Relaxed structures: Pt5AlP

One point defect at a time was put into Pt5AlP: Al vacancy; Pt-on-Al antisite; Al-on-P antisite. The perfect cell has 28 atoms. Its lattice was held, and the atoms relaxed.

A neutral Al vacancy in Pt5AlP (P4/mmm), 28-atom cell, relaxed in PBEsol (VASP):
{"group": "I4/mmm", "cell": {"a": 7.801, "c": 13.587}, "sites": [["Al", "2a", 0, 0, 0], ["Al", "4c", 0, 0.5, 0], ["P", "8f", 0.25, 0.25, 0.25], ["Pt", "8h", 0.248, 0.248, 0.5], ["Pt", "16n", 0, 0.2491, 0.3561], ["Pt", "16n", 0, 0.2504, 0.1431]]}

A neutral Pt-on-Al antisite in Pt5AlP (P4/mmm), 28-atom cell, relaxed in PBEsol (VASP):
{"group": "I4/mmm", "cell": {"a": 7.801, "c": 13.587}, "sites": [["Al", "2a", 0, 0, 0], ["Al", "4c", 0, 0.5, 0], ["P", "8f", 0.25, 0.25, 0.25], ["Pt", "2b", 0, 0, 0.5], ["Pt", "8h", 0.2432, 0.2432, 0], ["Pt", "16n", 0, 0.2499, 0.3565], ["Pt", "16n", 0, 0.251, 0.1462]]}

A neutral Al-on-P antisite in Pt5AlP (P4/mmm), 28-atom cell, relaxed in PBEsol (VASP):
{"group": "I4/mmm", "cell": {"a": 7.801, "c": 13.587}, "sites": [["Al", "2a", 0, 0, 0], ["Al", "8f", 0.25, 0.25, 0.25], ["P", "2b", 0, 0, 0.5], ["P", "4c", 0, 0.5, 0], ["Pt", "4d", 0, 0.5, 0.25], ["Pt", "4e", 0, 0, 0.2484], ["Pt", "16n", 0, 0.2485, 0.3935], ["Pt", "16n", 0, 0.2543, 0.108]]}
